Crystal record: Rb2SI4 (I4/mmm)

This crystal was derived from Rb2SeBr4 (I4/mmm) by replacing Se by S, then replacing Br by I.

HSE06: hybrid DFT (VASP), gave the structure
r2SCAN: meta-GGA DFT (VASP), relaxed for itself
MACE-MPA-0+D3(BJ): machine-learned potential, relaxed for itself

Computing times, on virtual CPUs of a shared Intel Xeon server
Method | k-points | One run
HSE06 (VASP) | 2×2×2 | not given
r2SCAN (VASP) | 5×5×5 | not given
TASK (GPAW) | 5×5×5 | 4.9 min on 2 CPUs
rSCAN (GPAW) | 5×5×5 | 3.6 min on 4 CPUs
HSEsol (VASP) | 3×3×3 | not given
MACE-MPA-0+D3(BJ) | n/a | under 1 s on 1 CPU
One run is the wall time to compute the 7-atom cell from scratch, at fixed geometry with those k-points, plus any analysis of its bands, orbitals and charges, which differs between methods. Semilocal runs correct the energies, forces and stresses of HSE06 (VASP) and HSEsol (VASP) for a coarse k-mesh, and a single run's time leaves them out.

Spin-orbit coupling is left out of the properties listed below, though the crystal holds I. The formation energy's elemental references include the I2 molecule and the S8 molecule. The HSE06 k-mesh is coarse, which can put its gap about 0.1 eV off.

The crystal is tetragonal (I4/mmm). Its primitive cell in POSCAR format:
Rb2SI4
1.0
-4.1186 4.9294 -4.1186
4.1186 4.9294 4.1186
4.1186 -4.9294 -4.1186
S I Rb
1 4 2
Direct
0 0 0
0.2318 0.2318 0.4636
0.7682 0.7682 0.5364
0.2318 0.7682 0
0.7682 0.2318 0
0.75 0.25 0.5
0.25 0.75 0.5

Rb has 8 I at 3.82 Å; S has 4 I at 2.70 Å.

Property | Method and value
Band gap (eV) | HSE06 gives 2.55, r2SCAN gives 1.73
Formation energy (eV/atom) | HSE06 gives −0.894, r2SCAN gives −1.030, MACE-MPA-0+D3(BJ) gives −1.087
Volume per atom (Å³) | HSE06 gives 47.78, r2SCAN gives 46.63, MACE-MPA-0+D3(BJ) gives 46.31
Bulk modulus (GPa) | HSE06 gives 7, r2SCAN gives 9
Harmonic-mean electron mass (m_e) | r2SCAN gives 0.546
Shear modulus (GPa) | HSE06 gives 4, r2SCAN gives 5

In HSE06 the gap is indirect; the valence edge is mainly I p. TASK in the program GPAW disagrees on the harmonic-mean electron mass, giving 0.796 m_e.

At 0 K, PBEsol in the program GPAW finds no imaginary vibration at the zone centre, though MACE-MPA-0+D3(BJ) finds a vibration that is very soft or unstable.